Relaxed structures: Ti4InSnC2

In Ti4InSnC2, one In atom in 4 was replaced by Mg, Al or Zn. All runs used one cell of 32 atoms, in which the atoms and the lattice relaxed.

Mg substituting for In in Ti4InSnC2 (P-6m2), 1 in 4, relaxed in r2SCAN:
{"group": "P-6m2", "cell": {"a": 6.285, "c": 13.997}, "sites": [["C", "2h", "1/3", "2/3", 0.2523], ["C", "6n", 0.3339, 0.167, 0.2533], ["In", "3j", 0.0012, 0.5006, 0], ["Mg", "1a", 0, 0, 0], ["Sn", "1f", "2/3", "1/3", 0.5], ["Sn", "3k", 0.1667, 0.3333, 0.5], ["Ti", "2g", 0, 0, 0.3333], ["Ti", "2i", "2/3", "1/3", 0.1739], ["Ti", "6n", 0.1661, 0.3322, 0.1748], ["Ti", "6n", 0.5002, 0.0004, 0.3332]]}

Mg substituting for In in Ti4InSnC2 (P-6m2), 1 in 4, relaxed in PBEsol:
{"group": "P-6m2", "cell": {"a": 6.238, "c": 13.893}, "sites": [["C", "2h", "1/3", "2/3", 0.2524], ["C", "6n", 0.3338, 0.1669, 0.253], ["In", "3j", 0.0013, 0.5007, 0], ["Mg", "1a", 0, 0, 0], ["Sn", "1f", "2/3", "1/3", 0.5], ["Sn", "3k", 0.1666, 0.3333, 0.5], ["Ti", "2g", 0, 0, 0.3331], ["Ti", "2i", "2/3", "1/3", 0.1736], ["Ti", "6n", 0.1664, 0.3328, 0.1746], ["Ti", "6n", 0.5002, 0.0005, 0.3332]]}

Al substituting for In in Ti4InSnC2 (P-6m2), 1 in 4, relaxed in r2SCAN:
{"group": "P-6m2", "cell": {"a": 6.281, "c": 13.862}, "sites": [["Al", "1a", 0, 0, 0], ["C", "2h", "1/3", "2/3", 0.2501], ["C", "6n", 0.3331, 0.1666, 0.2512], ["In", "3j", 0.5003, 0.0006, 0], ["Sn", "1f", "2/3", "1/3", 0.5], ["Sn", "3k", 0.1668, 0.3336, 0.5], ["Ti", "2g", 0, 0, 0.3321], ["Ti", "2i", "2/3", "1/3", 0.172], ["Ti", "6n", 0.0007, 0.5004, 0.3317], ["Ti", "6n", 0.1654, 0.3308, 0.1707]]}

Al substituting for In in Ti4InSnC2 (P-6m2), 1 in 4, relaxed in PBEsol:
{"group": "P-6m2", "cell": {"a": 6.233, "c": 13.768}, "sites": [["Al", "1a", 0, 0, 0], ["C", "2h", "1/3", "2/3", 0.25], ["C", "6n", 0.3331, 0.1666, 0.2511], ["In", "3j", 0.5001, 0.0002, 0], ["Sn", "1f", "2/3", "1/3", 0.5], ["Sn", "3k", 0.1668, 0.3335, 0.5], ["Ti", "2g", 0, 0, 0.3321], ["Ti", "2i", "2/3", "1/3", 0.1718], ["Ti", "6n", 0.0007, 0.5003, 0.3317], ["Ti", "6n", 0.1655, 0.3309, 0.1707]]}

Zn substituting for In in Ti4InSnC2 (P-6m2), 1 in 4, relaxed in r2SCAN:
{"group": "P-6m2", "cell": {"a": 6.276, "c": 13.875}, "sites": [["C", "2h", "1/3", "2/3", 0.2496], ["C", "6n", 0.3332, 0.1666, 0.2512], ["In", "3j", 0.5007, 0.0014, 0], ["Sn", "1f", "2/3", "1/3", 0.5], ["Sn", "3k", 0.1668, 0.3336, 0.5], ["Ti", "2g", 0, 0, 0.3321], ["Ti", "2i", "2/3", "1/3", 0.1725], ["Ti", "6n", 0.0008, 0.5004, 0.3316], ["Ti", "6n", 0.1649, 0.3298, 0.1709], ["Zn", "1a", 0, 0, 0]]}

Zn substituting for In in Ti4InSnC2 (P-6m2), 1 in 4, relaxed in PBEsol:
{"group": "P-6m2", "cell": {"a": 6.228, "c": 13.774}, "sites": [["C", "2h", "1/3", "2/3", 0.2494], ["C", "6n", 0.3332, 0.1666, 0.251], ["In", "3j", 0.5007, 0.0014, 0], ["Sn", "1f", "2/3", "1/3", 0.5], ["Sn", "3k", 0.1668, 0.3335, 0.5], ["Ti", "2g", 0, 0, 0.3321], ["Ti", "2i", "2/3", "1/3", 0.1722], ["Ti", "6n", 0.0008, 0.5004, 0.3316], ["Ti", "6n", 0.165, 0.33, 0.1707], ["Zn", "1a", 0, 0, 0]]}
